Relaxed structures: MnGaGe

In MnGaGe, one Ga atom in 8 was replaced by Al, Sn or Pb. All runs used one cell of 24 atoms, in which the atoms and the lattice relaxed.

MnGaGe (P4/nmm), spin-polarized, relaxed in HISS (doubtful):
{"group": "P4/nmm", "origin": 2, "cell": {"a": 4.217, "c": 6.029}, "sites": [["Ga", "2c", 0.25, 0.25, 0.3085], ["Ge", "2c", 0.25, 0.25, 0.7183], ["Mn", "2a", 0.25, 0.75, 0]]}

Al substituting for Ga in MnGaGe (P4/nmm), 1 in 8, spin-polarized, relaxed in r2SCAN:
{"group": "I4mm", "cell": {"a": 7.833, "c": 11.821}, "sites": [["Al", "2a", 0, 0, 0.1483], ["Ga", "2a", 0, 0, 0.6494], ["Ga", "4b", 0, 0.5, 0.1489], ["Ga", "8c", 0.2493, 0.2493, 0.3509], ["Ge", "2a", 0, 0, 0.3588], ["Ge", "2a", 0, 0, 0.8584], ["Ge", "4b", 0, 0.5, 0.3583], ["Ge", "8c", 0.2483, 0.2483, 0.1415], ["Mn", "8d", 0, 0.2492, 0.9995], ["Mn", "8d", 0, 0.2505, 0.5007]]}

Al substituting for Ga in MnGaGe (P4/nmm), 1 in 8, spin-polarized, relaxed in PBEsol:
{"group": "I4mm", "cell": {"a": 7.753, "c": 11.515}, "sites": [["Al", "2a", 0, 0, 0.1431], ["Ga", "2a", 0, 0, 0.6482], ["Ga", "4b", 0, 0.5, 0.147], ["Ga", "8c", 0.2492, 0.2492, 0.3534], ["Ge", "2a", 0, 0, 0.3612], ["Ge", "2a", 0, 0, 0.864], ["Ge", "4b", 0, 0.5, 0.3617], ["Ge", "8c", 0.2484, 0.2484, 0.1379], ["Mn", "8d", 0, 0.2499, 0.5008], ["Mn", "8d", 0, 0.252, 0.9995]]}

Al substituting for Ga in MnGaGe (P4/nmm), 1 in 8, spin-polarized, relaxed in HSE06 (doubtful):
{"group": "I4mm", "cell": {"a": 8.329, "c": 11.943}, "sites": [["Al", "2a", 0, 0, 0.151], ["Ga", "2a", 0, 0, 0.6528], ["Ga", "4b", 0, 0.5, 0.1514], ["Ga", "8c", 0.249, 0.249, 0.3483], ["Ge", "2a", 0, 0, 0.3609], ["Ge", "2a", 0, 0, 0.8616], ["Ge", "4b", 0, 0.5, 0.3603], ["Ge", "8c", 0.2475, 0.2475, 0.1394], ["Mn", "8d", 0, 0.2496, 0.5011], ["Mn", "8d", 0, 0.2503, 0.9988]]}

Al substituting for Ga in MnGaGe (P4/nmm), 1 in 8, spin-polarized, relaxed in HISS (doubtful):
{"group": "I4mm", "cell": {"a": 8.403, "c": 12.088}, "sites": [["Al", "2a", 0, 0, 0.1541], ["Ga", "2a", 0, 0, 0.6557], ["Ga", "4b", 0, 0.5, 0.1539], ["Ga", "8c", 0.2491, 0.2491, 0.3457], ["Ge", "2a", 0, 0, 0.3597], ["Ge", "2a", 0, 0, 0.8598], ["Ge", "4b", 0, 0.5, 0.3585], ["Ge", "8c", 0.2468, 0.2468, 0.1411], ["Mn", "8d", 0, 0.2498, 0.5012], ["Mn", "8d", 0, 0.2504, 0.9985]]}

Sn substituting for Ga in MnGaGe (P4/nmm), 1 in 8, spin-polarized, relaxed in r2SCAN:
{"group": "I4mm", "cell": {"a": 8.14, "c": 11.855}, "sites": [["Ga", "2a", 0, 0, 0.6475], ["Ga", "4b", 0, 0.5, 0.1481], ["Ga", "8c", 0.2494, 0.2494, 0.8513], ["Ge", "2a", 0, 0, 0.3735], ["Ge", "2a", 0, 0, 0.8593], ["Ge", "4b", 0, 0.5, 0.3578], ["Ge", "8c", 0.2452, 0.2452, 0.6399], ["Mn", "8d", 0, 0.2539, 0.5003], ["Mn", "8d", 0, 0.2541, 0.9972], ["Sn", "2a", 0, 0, 0.153]]}

Sn substituting for Ga in MnGaGe (P4/nmm), 1 in 8, spin-polarized, relaxed in PBEsol:
{"group": "I4mm", "cell": {"a": 7.85, "c": 11.467}, "sites": [["Ga", "2a", 0, 0, 0.6417], ["Ga", "4b", 0, 0.5, 0.146], ["Ga", "8c", 0.2495, 0.2495, 0.854], ["Ge", "2a", 0, 0, 0.3805], ["Ge", "2a", 0, 0, 0.8619], ["Ge", "4b", 0, 0.5, 0.3606], ["Ge", "8c", 0.2439, 0.2439, 0.6357], ["Mn", "8d", 0, 0.2541, 0.9984], ["Mn", "8d", 0, 0.2568, 0.4994], ["Sn", "2a", 0, 0, 0.1526]]}

Sn substituting for Ga in MnGaGe (P4/nmm), 1 in 8, spin-polarized, relaxed in HSE06:
{"group": "I4mm", "cell": {"a": 8.43, "c": 12.027}, "sites": [["Ga", "2a", 0, 0, 0.6508], ["Ga", "4b", 0, 0.5, 0.1514], ["Ga", "8c", 0.2486, 0.2486, 0.8479], ["Ge", "2a", 0, 0, 0.3744], ["Ge", "2a", 0, 0, 0.8606], ["Ge", "4b", 0, 0.5, 0.3589], ["Ge", "8c", 0.2463, 0.2463, 0.6389], ["Mn", "8d", 0, 0.254, 0.9975], ["Mn", "8d", 0, 0.254, 0.5001], ["Sn", "2a", 0, 0, 0.1559]]}

Sn substituting for Ga in MnGaGe (P4/nmm), 1 in 8, spin-polarized, relaxed in HISS (doubtful):
{"group": "I4mm", "cell": {"a": 8.474, "c": 12.182}, "sites": [["Ga", "2a", 0, 0, 0.6533], ["Ga", "4b", 0, 0.5, 0.1534], ["Ga", "8c", 0.2484, 0.2484, 0.8456], ["Ge", "2a", 0, 0, 0.3722], ["Ge", "2a", 0, 0, 0.8589], ["Ge", "4b", 0, 0.5, 0.3569], ["Ge", "8c", 0.2465, 0.2465, 0.6409], ["Mn", "8d", 0, 0.2535, 0.5004], ["Mn", "8d", 0, 0.2539, 0.9974], ["Sn", "2a", 0, 0, 0.1577]]}

Pb substituting for Ga in MnGaGe (P4/nmm), 1 in 8, spin-polarized, relaxed in r2SCAN:
{"group": "I4mm", "cell": {"a": 8.197, "c": 11.901}, "sites": [["Ga", "2a", 0, 0, 0.6479], ["Ga", "4b", 0, 0.5, 0.1477], ["Ga", "8c", 0.2492, 0.2492, 0.8507], ["Ge", "2a", 0, 0, 0.3823], ["Ge", "2a", 0, 0, 0.8601], ["Ge", "4b", 0, 0.5, 0.3568], ["Ge", "8c", 0.243, 0.243, 0.6387], ["Mn", "8d", 0, 0.2557, 0.9959], ["Mn", "8d", 0, 0.2563, 0.5002], ["Pb", "2a", 0, 0, 0.1587]]}

Pb substituting for Ga in MnGaGe (P4/nmm), 1 in 8, spin-polarized, relaxed in PBEsol:
{"group": "I4mm", "cell": {"a": 7.882, "c": 11.515}, "sites": [["Ga", "2a", 0, 0, 0.6405], ["Ga", "4b", 0, 0.5, 0.1455], ["Ga", "8c", 0.2496, 0.2496, 0.8533], ["Ge", "2a", 0, 0, 0.3923], ["Ge", "2a", 0, 0, 0.8605], ["Ge", "4b", 0, 0.5, 0.3595], ["Ge", "8c", 0.2424, 0.2424, 0.6342], ["Mn", "8d", 0, 0.2541, 0.9969], ["Mn", "8d", 0, 0.2606, 0.4994], ["Pb", "2a", 0, 0, 0.1614]]}

Pb substituting for Ga in MnGaGe (P4/nmm), 1 in 8, spin-polarized, relaxed in HSE06:
{"group": "I4mm", "cell": {"a": 8.473, "c": 12.07}, "sites": [["Ga", "2a", 0, 0, 0.6516], ["Ga", "4b", 0, 0.5, 0.151], ["Ga", "8c", 0.2479, 0.2479, 0.847], ["Ge", "2a", 0, 0, 0.383], ["Ge", "2a", 0, 0, 0.8618], ["Ge", "4b", 0, 0.5, 0.3579], ["Ge", "8c", 0.2447, 0.2447, 0.6377], ["Mn", "8d", 0, 0.2556, 0.9965], ["Mn", "8d", 0, 0.2562, 0.5], ["Pb", "2a", 0, 0, 0.1614]]}

Pb substituting for Ga in MnGaGe (P4/nmm), 1 in 8, spin-polarized, relaxed in HISS (doubtful):
{"group": "I4mm", "cell": {"a": 8.522, "c": 12.23}, "sites": [["Ga", "2a", 0, 0, 0.6543], ["Ga", "4b", 0, 0.5, 0.1533], ["Ga", "8c", 0.2477, 0.2477, 0.8444], ["Ge", "2a", 0, 0, 0.3808], ["Ge", "2a", 0, 0, 0.8605], ["Ge", "4b", 0, 0.5, 0.3562], ["Ge", "8c", 0.2446, 0.2446, 0.6396], ["Mn", "8d", 0, 0.2555, 0.9963], ["Mn", "8d", 0, 0.2557, 0.5003], ["Pb", "2a", 0, 0, 0.163]]}
